Relaxed structures: RuGeS

One point defect at a time was put into RuGeS: Ge vacancy; S interstitial. The perfect cell has 24 atoms. Its lattice was held, and the atoms relaxed.

A neutral Ge vacancy in RuGeS (Pmn21), 24-atom cell, relaxed in r2SCAN (VASP):
23
Lattice="-5.9388 5.3099 0 5.9388 5.3099 0 0 5.3099 -6.0648" pbc="T T T"
Ru -2.947 9.148 -6.027
Ru 2.947 9.148 -6.027
Ru 0 14.464 -6.004
S -1.486 7.526 -5.302
S 1.486 7.526 -5.302
S -1.486 12.869 -5.26
S 1.486 12.869 -5.26
Ge 0 4.902 -3.829
Ge -2.925 10.217 -3.829
Ge 2.925 10.217 -3.829
Ru -4.333 6.812 -2.976
Ru -1.443 6.806 -2.998
Ru 1.443 6.806 -2.998
Ru 4.333 6.812 -2.976
S 0 8.458 -2.309
S 0 3 -2.225
S -2.941 8.374 -2.229
S 2.941 8.374 -2.229
Ge -4.421 5.708 -0.832
Ge -1.468 5.72 -0.828
Ge 1.468 5.72 -0.828
Ge 4.421 5.708 -0.832
Ru 0 3.765 -0.057

A neutral Ge vacancy in RuGeS (Pmn21), 24-atom cell, relaxed in PBE (GPAW):
23
Lattice="-5.9476 5.3556 0 5.9476 5.3556 0 0 5.3556 -6.0842" pbc="T T T"
Ru -2.953 9.221 -6.053
Ru 2.953 9.221 -6.053
Ru 0 14.575 -6.021
S -1.489 7.588 -5.315
S 1.489 7.588 -5.315
S -1.49 12.974 -5.261
S 1.49 12.974 -5.261
Ge -2.889 10.313 -3.853
Ge 2.889 10.313 -3.853
Ge 0 4.962 -3.844
Ru -4.353 6.884 -2.995
Ru -1.448 6.884 -3.014
Ru 1.448 6.884 -3.014
Ru 4.353 6.884 -2.995
S 0 3.038 -2.224
S -2.953 8.46 -2.229
S 0 8.483 -2.248
S 2.953 8.46 -2.229
Ge -4.437 5.743 -0.856
Ge 4.437 5.743 -0.856
Ge -1.479 5.759 -0.84
Ge 1.479 5.759 -0.84
Ru 0 3.797 -0.059

A neutral S interstitial in RuGeS (Pmn21), 24-atom cell, relaxed in r2SCAN (VASP):
25
Lattice="-5.9388 5.3099 0 5.9388 5.3099 0 0 5.3099 -6.0648" pbc="T T T"
Ru -2.888 9.202 -6.049
Ru 2.984 9.178 -6.035
Ru 0.018 14.413 -6
Ru 0.015 9.196 -5.933
S 1.598 12.809 -5.66
S -1.493 12.832 -5.269
S -1.425 7.531 -5.227
S 1.51 7.651 -5.236
Ge 3.292 10.182 -3.869
Ge 0.1 4.893 -3.77
Ge -2.97 10.189 -3.82
Ge -0.243 10.192 -3.761
Ru -4.899 7.727 -3.589
Ru -1.273 6.731 -3.025
Ru 1.51 6.814 -3.043
Ru 4.312 6.775 -2.98
S 1.531 11.096 -2.729
S -2.98 8.346 -2.379
S 2.971 8.445 -2.281
S -0.016 8.408 -2.219
S -0.254 3.158 -2.005
Ge 1.51 5.618 -0.957
Ge 4.45 5.733 -0.817
Ge -1.43 5.75 -0.829
Ge -4.444 5.69 -0.425

A neutral S interstitial in RuGeS (Pmn21), 24-atom cell, relaxed in PBE (GPAW) (doubtful: a reported test of magnetic order or of stability may not show what is said of it):
25
Lattice="-5.9476 5.3556 0 5.9476 5.3556 0 0 5.3556 -6.0842" pbc="T T T"
Ru 2.99 9.246 -6.066
Ru -2.894 9.273 -6.068
Ru 0.014 9.267 -5.952
Ru 0.015 14.527 -6.021
S 1.601 12.907 -5.687
S -1.496 12.934 -5.274
S -1.428 7.591 -5.234
S 1.515 7.726 -5.231
Ge 3.309 10.275 -3.903
Ge 0.108 4.943 -3.794
Ge -2.979 10.281 -3.834
Ge -0.247 10.288 -3.786
Ru -4.91 7.805 -3.603
Ru 1.513 6.883 -3.057
Ru -1.275 6.798 -3.035
Ru 4.321 6.847 -2.992
S 1.539 11.208 -2.73
S -2.979 8.417 -2.367
S 2.973 8.529 -2.278
S -0.016 8.486 -2.217
S -0.264 3.184 -2.003
Ge 1.509 5.641 -0.982
Ge -1.437 5.788 -0.842
Ge 4.462 5.774 -0.829
Ge -4.458 5.739 -0.404
